Monoclinic Sn4S3Te5 from first principles

This crystal was derived from W4S3Te5 (Pm; itself made from WTe2 by substitution) by replacing W by Sn.

VASP relaxed the cell in r2SCAN+D3(BJ), with PBE PAW potentials (S, Sn_d, Te), a 450 eV cutoff, Gaussian smearing of 0.1 eV. That geometry also served for vdW-DF-cx (Quantum ESPRESSO). A copy was also relaxed with rev-vdW-DF2 (VASP).

Computing times, on virtual CPUs of a shared Intel Xeon server
Method | k-points | One run
r2SCAN+D3(BJ) (VASP) | 5×9×2 | not given
r2SCAN+D3(BJ) (GPAW) | 5×9×2 | 5.7 min on 8 CPUs
rev-vdW-DF2 (VASP) | 5×9×2 | not given
vdW-DF-cx (Quantum ESPRESSO) | 5×9×2 | not given
r2SCAN (VASP) | 5×9×2 | not given
One run is the wall time to compute the 12-atom cell from scratch, at fixed geometry with those k-points, plus any analysis of its bands, orbitals and charges, which differs between methods.

The cell's proportions changed by 36% as it relaxed. The formation energy's elemental references include the S8 molecule. The density of states is a broadened average over interpolated bands, and can be 20% or more from the value at the Fermi level itself.

The crystal is monoclinic (Pm). Its primitive cell in extended XYZ format, in Å:
12
Lattice="0 -0.3337 6.8136 -3.9432 0 0 0 -12.9096 -0.3442" pbc="T T T"
S -1.972 -5.44 5.107
S 0 -1.799 3.885
S -1.972 -8.048 2.666
Te -1.972 -11.483 4.64
Te 0 -4.803 1.762
Te 0 -11.403 1.392
Te 0 -8.65 6.105
Te -1.972 -1.977 0.304
Sn -1.972 -6.541 0.5
Sn 0 -0.395 6.097
Sn -1.972 -0.419 2.769
Sn 0 -6.761 3.902

Property | r2SCAN+D3(BJ) | rev-vdW-DF2 | vdW-DF-cx
Formation energy (eV/atom) | −0.254 | −0.215 | n/a
Volume per atom (Å³) | 28.94 | 28.31 | n/a
Density of states within 0.4 eV of E_F (states/eV per atom) | 0.24 | 0.40 | 0.33

It has no band gap in r2SCAN+D3(BJ), and the states at the Fermi level are mainly Te p.